Relaxed structures: NbAs

In NbAs, a fraction x of the Nb atoms was replaced by Ta. Every composition used one cell of 8 atoms with 4 of these sites, and the atoms and the lattice relaxed.

TaNb3As4 (C2), relaxed in PBEsol (VASP):
{"group": "C2", "cell": {"a": 4.864, "b": 11.581, "c": 4.864, "beta": 90.1}, "sites": [["As", "2a", 0, 0.5827, 0], ["As", "2b", 0, 0.0828, 0.5], ["As", "4c", 0.2491, 0.8328, 0.7497], ["Nb", "2b", 0, 0.5006, 0.5], ["Nb", "4c", 0.249, 0.2513, 0.7504], ["Ta", "2a", 0, 0.0017, 0]]}

TaNb3As4 (C2), relaxed in LDA (Quantum ESPRESSO):
{"group": "C2", "cell": {"a": 4.838, "b": 11.524, "c": 4.838, "beta": 90.09}, "sites": [["As", "2a", 0, 0.5827, 0], ["As", "2b", 0, 0.0827, 0.5], ["As", "4c", 0.249, 0.8329, 0.7499], ["Nb", "2b", 0, 0.5006, 0.5], ["Nb", "4c", 0.249, 0.2513, 0.7503], ["Ta", "2a", 0, 0.0017, 0]]}

TaNbAs2 (Pc), relaxed in LDA (Quantum ESPRESSO):
{"group": "Pc", "cell": {"a": 4.832, "b": 4.832, "c": 6.251, "beta": 112.73}, "sites": [["As", "2a", 0.0818, 0.1248, 0.1657], ["As", "2a", 0.5839, 0.3749, 0.6657], ["Nb", "2a", 0.4995, 0.1253, 0.0012], ["Ta", "2a", 0.0028, 0.3754, 0.5034]]}

Ta3NbAs4 (C2), relaxed in PBEsol (VASP):
{"group": "C2", "cell": {"a": 4.856, "b": 11.604, "c": 4.856, "beta": 90.11}, "sites": [["As", "2a", 0, 0.4171, 0], ["As", "2b", 0, 0.9171, 0.5], ["As", "4c", 0.249, 0.667, 0.7504], ["Nb", "2a", 0, 0.9994, 0], ["Ta", "2b", 0, 0.4983, 0.5], ["Ta", "4c", 0.2488, 0.249, 0.7495]]}

Ta3NbAs4 (C2), relaxed in LDA (Quantum ESPRESSO):
{"group": "C2", "cell": {"a": 4.826, "b": 11.538, "c": 4.827, "beta": 90.08}, "sites": [["As", "2a", 0, 0.417, 0], ["As", "2b", 0, 0.917, 0.5], ["As", "4c", 0.2489, 0.6671, 0.7502], ["Nb", "2a", 0, 0.9994, 0], ["Ta", "2b", 0, 0.4983, 0.5], ["Ta", "4c", 0.2488, 0.249, 0.7495]]}
